Relaxed structures: C6H12N2O4

Hydrostatic pressure was applied to C6H12N2O4. The atoms and the lattice relaxed at each pressure.

C6H12N2O4 (P-1), relaxed in HSE06+D3 (VASP):
{"group": "P-1", "cell": {"a": 5.006, "b": 5.595, "c": 7.257, "alpha": 91.42, "beta": 104.07, "gamma": 99.73}, "sites": [["C", "2i", 0.1049, 0.42, 0.5401], ["C", "2i", 0.1129, 0.0494, 0.0673], ["C", "2i", 0.3264, 0.9089, 0.1673], ["H", "2i", 0.0041, 0.2301, 0.5309], ["H", "2i", 0.1002, 0.4578, 0.8224], ["H", "2i", 0.1541, 0.243, 0.1052], ["H", "2i", 0.2652, 0.4331, 0.4609], ["H", "2i", 0.3219, 0.6855, 0.754], ["H", "2i", 0.413, 0.4112, 0.7881], ["N", "2i", 0.2414, 0.4977, 0.7405], ["O", "2i", 0.268, 0.6783, 0.1485], ["O", "2i", 0.4437, 0.9737, 0.7371]]}

C6H12N2O4 (P-1), relaxed in rVV10 (our DFT code):
{"group": "P-1", "cell": {"a": 5.033, "b": 5.647, "c": 7.185, "alpha": 92.14, "beta": 103.17, "gamma": 99.78}, "sites": [["C", "2i", 0.106, 0.4207, 0.5373], ["C", "2i", 0.1149, 0.0489, 0.0667], ["C", "2i", 0.3249, 0.9079, 0.1658], ["H", "2i", 0.0077, 0.2301, 0.5255], ["H", "2i", 0.0983, 0.4557, 0.826], ["H", "2i", 0.1607, 0.243, 0.1045], ["H", "2i", 0.2669, 0.4396, 0.4557], ["H", "2i", 0.3229, 0.6845, 0.7579], ["H", "2i", 0.4126, 0.4092, 0.7882], ["N", "2i", 0.2419, 0.4965, 0.7425], ["O", "2i", 0.2634, 0.6762, 0.1465], ["O", "2i", 0.4426, 0.9761, 0.7383]]}

C6H12N2O4 (P-1), relaxed in r2SCAN+D3(BJ) (our DFT code):
{"group": "P-1", "cell": {"a": 5.007, "b": 5.592, "c": 7.123, "alpha": 91.65, "beta": 103.32, "gamma": 100.01}, "sites": [["C", "2i", 0.1048, 0.4197, 0.5379], ["C", "2i", 0.1151, 0.0496, 0.0664], ["C", "2i", 0.3263, 0.9078, 0.165], ["H", "2i", 0.0042, 0.2291, 0.5275], ["H", "2i", 0.1, 0.4563, 0.8265], ["H", "2i", 0.1601, 0.2442, 0.1037], ["H", "2i", 0.2644, 0.4365, 0.4553], ["H", "2i", 0.3236, 0.6844, 0.7567], ["H", "2i", 0.4118, 0.4084, 0.7889], ["N", "2i", 0.2421, 0.4961, 0.7424], ["O", "2i", 0.2652, 0.6766, 0.1447], ["O", "2i", 0.4428, 0.9762, 0.7387]]}

C6H12N2O4 (P-1), at 1 GPa, relaxed in HSE06+D3 (VASP):
{"group": "P-1", "cell": {"a": 4.928, "b": 5.512, "c": 7.114, "alpha": 94.85, "beta": 101.88, "gamma": 97.86}, "sites": [["C", "2i", 0.1041, 0.4158, 0.5351], ["C", "2i", 0.1162, 0.0525, 0.0631], ["C", "2i", 0.323, 0.9106, 0.168], ["H", "2i", 0.0002, 0.2259, 0.5232], ["H", "2i", 0.1013, 0.463, 0.8244], ["H", "2i", 0.1667, 0.2514, 0.091], ["H", "2i", 0.264, 0.4205, 0.4497], ["H", "2i", 0.3226, 0.6866, 0.7535], ["H", "2i", 0.4151, 0.4083, 0.7811], ["N", "2i", 0.2423, 0.4975, 0.7379], ["O", "2i", 0.2637, 0.6771, 0.1492], ["O", "2i", 0.4501, 0.9713, 0.7327]]}

C6H12N2O4 (P-1), at 1 GPa, relaxed in rVV10 (our DFT code):
{"group": "P-1", "cell": {"a": 4.985, "b": 5.573, "c": 7.033, "alpha": 95.75, "beta": 101.53, "gamma": 98.24}, "sites": [["C", "2i", 0.1039, 0.4157, 0.531], ["C", "2i", 0.1171, 0.0527, 0.0642], ["C", "2i", 0.3226, 0.9124, 0.1673], ["H", "2i", 0.0007, 0.2248, 0.5128], ["H", "2i", 0.1006, 0.454, 0.8275], ["H", "2i", 0.1692, 0.2516, 0.0949], ["H", "2i", 0.263, 0.428, 0.4433], ["H", "2i", 0.3249, 0.6812, 0.7607], ["H", "2i", 0.4138, 0.4011, 0.7796], ["N", "2i", 0.2432, 0.4916, 0.7401], ["O", "2i", 0.2594, 0.6782, 0.1506], ["O", "2i", 0.4451, 0.9695, 0.7367]]}

C6H12N2O4 (P-1), at 1 GPa, relaxed in r2SCAN+D3(BJ) (our DFT code):
{"group": "P-1", "cell": {"a": 4.931, "b": 5.513, "c": 6.996, "alpha": 95.65, "beta": 101.24, "gamma": 97.97}, "sites": [["C", "2i", 0.1033, 0.4147, 0.5321], ["C", "2i", 0.1183, 0.0529, 0.0621], ["C", "2i", 0.3231, 0.9107, 0.1665], ["H", "2i", 0.002, 0.7754, 0.4822], ["H", "2i", 0.1023, 0.4606, 0.8276], ["H", "2i", 0.1725, 0.2524, 0.0889], ["H", "2i", 0.2618, 0.4212, 0.443], ["H", "2i", 0.3252, 0.6845, 0.7567], ["H", "2i", 0.4144, 0.4039, 0.7795], ["N", "2i", 0.2436, 0.4948, 0.7389], ["O", "2i", 0.2605, 0.6769, 0.1479], ["O", "2i", 0.448, 0.9719, 0.7348]]}

C6H12N2O4 (P-1), at 2 GPa, relaxed in HSE06+D3 (VASP):
{"group": "P-1", "cell": {"a": 4.864, "b": 5.453, "c": 7.034, "alpha": 98.2, "beta": 100.42, "gamma": 96.21}, "sites": [["C", "2i", 0.1042, 0.4124, 0.5298], ["C", "2i", 0.1202, 0.0541, 0.0586], ["C", "2i", 0.3215, 0.9133, 0.1686], ["H", "2i", 0.001, 0.7784, 0.4879], ["H", "2i", 0.1004, 0.4627, 0.8238], ["H", "2i", 0.1804, 0.2542, 0.0762], ["H", "2i", 0.2648, 0.4127, 0.4403], ["H", "2i", 0.3217, 0.6858, 0.7556], ["H", "2i", 0.4171, 0.4036, 0.7735], ["N", "2i", 0.2425, 0.4952, 0.7353], ["O", "2i", 0.259, 0.6784, 0.153], ["O", "2i", 0.4516, 0.9672, 0.7316]]}

C6H12N2O4 (P-1), at 2 GPa, relaxed in rVV10 (our DFT code):
{"group": "P-1", "cell": {"a": 4.927, "b": 5.481, "c": 6.96, "alpha": 101.19, "beta": 99.32, "gamma": 95.43}, "sites": [["C", "2i", 0.1044, 0.4101, 0.5216], ["C", "2i", 0.1218, 0.0544, 0.0568], ["C", "2i", 0.3178, 0.9173, 0.1689], ["H", "2i", 0.0013, 0.2172, 0.4943], ["H", "2i", 0.1032, 0.454, 0.8242], ["H", "2i", 0.1872, 0.2537, 0.0704], ["H", "2i", 0.2624, 0.416, 0.4281], ["H", "2i", 0.3255, 0.6791, 0.7618], ["H", "2i", 0.4157, 0.39, 0.7628], ["N", "2i", 0.2446, 0.4871, 0.7333], ["O", "2i", 0.2513, 0.6823, 0.1585], ["O", "2i", 0.4526, 0.9619, 0.7338]]}

C6H12N2O4 (P-1), at 2 GPa, relaxed in r2SCAN+D3(BJ) (our DFT code):
{"group": "P-1", "cell": {"a": 4.873, "b": 5.445, "c": 6.894, "alpha": 100.95, "beta": 99.49, "gamma": 95.12}, "sites": [["C", "2i", 0.1064, 0.4117, 0.5236], ["C", "2i", 0.123, 0.0533, 0.056], ["C", "2i", 0.3182, 0.9136, 0.1697], ["H", "2i", 0.0055, 0.2195, 0.5016], ["H", "2i", 0.1111, 0.4674, 0.8275], ["H", "2i", 0.1906, 0.251, 0.0667], ["H", "2i", 0.2625, 0.4141, 0.4277], ["H", "2i", 0.3286, 0.6874, 0.7577], ["H", "2i", 0.4224, 0.4002, 0.7658], ["N", "2i", 0.2496, 0.4959, 0.7341], ["O", "2i", 0.25, 0.68, 0.1574], ["O", "2i", 0.4535, 0.968, 0.7308]]}

C6H12N2O4 (P-1), at 4 GPa, relaxed in HSE06+D3 (VASP):
{"group": "P-1", "cell": {"a": 4.812, "b": 5.388, "c": 6.8, "alpha": 100.74, "beta": 98.65, "gamma": 95.32}, "sites": [["C", "2i", 0.1054, 0.4098, 0.5233], ["C", "2i", 0.1225, 0.0542, 0.0566], ["C", "2i", 0.3167, 0.9132, 0.1713], ["H", "2i", 0.0003, 0.2171, 0.5041], ["H", "2i", 0.1143, 0.4707, 0.8301], ["H", "2i", 0.1901, 0.2541, 0.0676], ["H", "2i", 0.261, 0.4073, 0.423], ["H", "2i", 0.3324, 0.6888, 0.7524], ["H", "2i", 0.4263, 0.4001, 0.764], ["N", "2i", 0.2521, 0.4961, 0.7322], ["O", "2i", 0.2501, 0.6765, 0.1552], ["O", "2i", 0.4572, 0.967, 0.7246]]}
